Relaxed structures: CdZn2O3

One point defect at a time was put into CdZn2O3: Cd vacancy; O vacancy (next to 1 Cd and 3 Zn). The perfect cell has 24 atoms. Its lattice was held, and the atoms relaxed.

A neutral Cd vacancy in CdZn2O3 (P3m1), 24-atom cell, spin-polarized, relaxed in PBE (VASP):
{"group": "P3m1", "cell": {"a": 6.736, "c": 8.444}, "sites": [["Cd", "3d", 0.3335, 0.1668, 0.827], ["O", "1a", 0, 0, 0.254], ["O", "1b", "1/3", "2/3", 0.5417], ["O", "1c", "2/3", "1/3", 0.9444], ["O", "3d", 0.1629, 0.3257, 0.9465], ["O", "3d", 0.3347, 0.1674, 0.5631], ["O", "3d", 0.5005, 0.0011, 0.2518], ["Zn", "1a", 0, 0, 0.4901], ["Zn", "1c", "2/3", "1/3", 0.1778], ["Zn", "3d", 0.0044, 0.5022, 0.491], ["Zn", "3d", 0.1675, 0.335, 0.1758]]}

A neutral O vacancy (next to 1 Cd and 3 Zn) in CdZn2O3 (P3m1), 24-atom cell, relaxed in PBE (VASP):
{"group": "P3m1", "cell": {"a": 6.736, "c": 8.444}, "sites": [["Cd", "1a", 0, 0, 0.7786], ["Cd", "3d", 0.5007, 0.0013, 0.8342], ["O", "1b", "1/3", "2/3", 0.9524], ["O", "1c", "2/3", "1/3", 0.2455], ["O", "3d", 0.1648, 0.3296, 0.2603], ["O", "3d", 0.3139, 0.157, 0.9379], ["O", "3d", 0.501, 0.002, 0.5654], ["Zn", "1b", "1/3", "2/3", 0.1846], ["Zn", "1c", "2/3", "1/3", 0.4825], ["Zn", "3d", 0.1685, 0.337, 0.4952], ["Zn", "3d", 0.3284, 0.1642, 0.1718]]}
